Relaxed structures: Cu2ZnSnS2Se2

The Cu and Zn atoms of Cu2ZnSnS2Se2 were arranged in different patterns on the sites that they share. All patterns used one cell of 16 atoms with 6 of these sites, and the atoms and the lattice relaxed.

Cu2ZnSnS2Se2 (P1), relaxed in r2SCAN (VASP):
16
Lattice="-6.2173 -2.7685 -0.0493 -3.7094 2.7676 -5.0022 2.5065 -5.5347 -4.9519" pbc="T T T"
Cu -5.007 -5.519 -8.594
S -6.729 -4.098 -8.144
Sn -2.455 -2.705 -7.476
S -4.402 -6.865 -6.862
S -4.401 -1.33 -6.863
Cu -6.119 -2.753 -6.412
Se -7.969 -1.421 -5.558
Se -1.752 -4.188 -5.509
Zn -3.714 -5.597 -5.003
Zn -3.713 -0.062 -5.003
Se -5.67 -4.185 -4.493
Se -5.669 1.351 -4.494
Cu -1.297 -2.751 -3.592
S -3.019 -1.33 -3.142
Sn -4.962 -2.706 -2.524
Cu -2.409 0.015 -1.41

Cu2ZnSnS2Se2 (P1), relaxed in PBEsol (GPAW):
16
Lattice="-6.174 -2.7556 -0.0402 -3.6768 2.7557 -4.9719 2.4969 -5.5106 -4.9311" pbc="T T T"
Cu -4.959 -5.494 -8.55
S -6.653 -4.07 -8.094
Sn -2.428 -2.692 -7.437
S -4.378 -6.826 -6.821
S -4.378 -1.315 -6.821
Cu -6.071 -2.739 -6.364
Se -1.721 -4.177 -5.465
Se -7.895 -1.421 -5.506
Zn -3.677 -5.575 -4.971
Zn -3.677 -0.064 -4.972
Se -5.633 -4.177 -4.478
Se -5.633 1.334 -4.478
Cu -1.282 -2.738 -3.579
S -2.976 -1.315 -3.123
Sn -4.925 -2.692 -2.506
Cu -2.394 0.017 -1.393

Cu2ZnSnS2Se2 (P1), P1 order with 67% unlike pairs, relaxed in r2SCAN (VASP):
16
Lattice="-6.199 -2.7807 -0.0393 -3.6873 2.7729 -4.9985 2.5038 -5.5515 -4.9609" pbc="T T T"
Zn -4.957 -5.526 -8.648
S -6.724 -4.076 -8.135
Sn -2.443 -2.705 -7.47
S -4.373 -6.876 -6.817
S -4.369 -1.323 -6.816
Cu -6.098 -2.743 -6.391
Se -7.999 -1.474 -5.564
Se -1.804 -4.246 -5.526
Cu -3.698 -5.687 -4.987
Cu -3.694 -0.134 -4.986
Se -5.568 -4.196 -4.501
Se -5.564 1.357 -4.5
Zn -1.266 -2.746 -3.649
S -3.032 -1.296 -3.136
Sn -4.951 -2.706 -2.509
Cu -2.407 0.037 -1.391

Cu2ZnSnS2Se2 (P1), P1 order with 67% unlike pairs, relaxed in PBEsol (GPAW):
16
Lattice="-6.1658 -2.7641 -0.0395 -3.668 2.7565 -4.9718 2.4898 -5.5177 -4.9332" pbc="T T T"
Zn -4.929 -5.492 -8.601
S -6.677 -4.038 -8.098
Sn -2.43 -2.687 -7.425
S -4.365 -6.825 -6.77
S -4.361 -1.306 -6.77
Cu -6.066 -2.73 -6.357
Se -1.79 -4.238 -5.484
Se -7.952 -1.483 -5.524
Cu -3.684 -5.647 -4.959
Cu -3.679 -0.128 -4.958
Se -5.539 -4.175 -4.494
Se -5.535 1.344 -4.494
Zn -1.257 -2.729 -3.629
S -3.005 -1.275 -3.126
Sn -4.924 -2.689 -2.493
Cu -2.394 0.033 -1.384

Cu2ZnSnS2Se2 (P1), P1 order with 50% unlike pairs, relaxed in r2SCAN (VASP):
16
Lattice="-6.2049 -2.7761 -0.0431 -3.6971 2.7756 -5.0036 2.506 -5.5487 -4.9581" pbc="T T T"
Cu -4.995 -5.538 -8.575
S -6.669 -4.067 -8.174
Sn -2.343 -2.685 -7.501
S -4.412 -6.848 -6.831
S -4.36 -1.342 -6.85
Cu -6.108 -2.763 -6.422
Se -7.928 -1.408 -5.552
Se -1.83 -4.262 -5.54
Cu -3.728 -5.719 -4.982
Zn -3.683 -0.009 -4.995
Se -5.583 -4.196 -4.523
Se -5.647 1.36 -4.466
Zn -1.267 -2.755 -3.693
S -3.064 -1.33 -3.114
Sn -5.056 -2.72 -2.49
Cu -2.397 0.034 -1.376

Cu2ZnSnS2Se2 (P1), P1 order with 50% unlike pairs, relaxed in PBEsol (GPAW):
16
Lattice="-6.1657 -2.7628 -0.0414 -3.672 2.7611 -4.9741 2.4917 -5.5228 -4.9325" pbc="T T T"
Cu -4.963 -5.507 -8.526
S -6.609 -4.03 -8.131
Sn -2.324 -2.674 -7.463
S -4.397 -6.804 -6.785
S -4.346 -1.335 -6.81
Cu -6.078 -2.742 -6.372
Se -1.806 -4.259 -5.503
Se -7.873 -1.409 -5.495
Cu -3.694 -5.682 -4.959
Zn -3.663 -0.026 -4.969
Se -5.54 -4.183 -4.516
Se -5.622 1.341 -4.455
Zn -1.254 -2.739 -3.674
S -3.032 -1.318 -3.097
Sn -5.025 -2.711 -2.472
Cu -2.38 0.026 -1.372
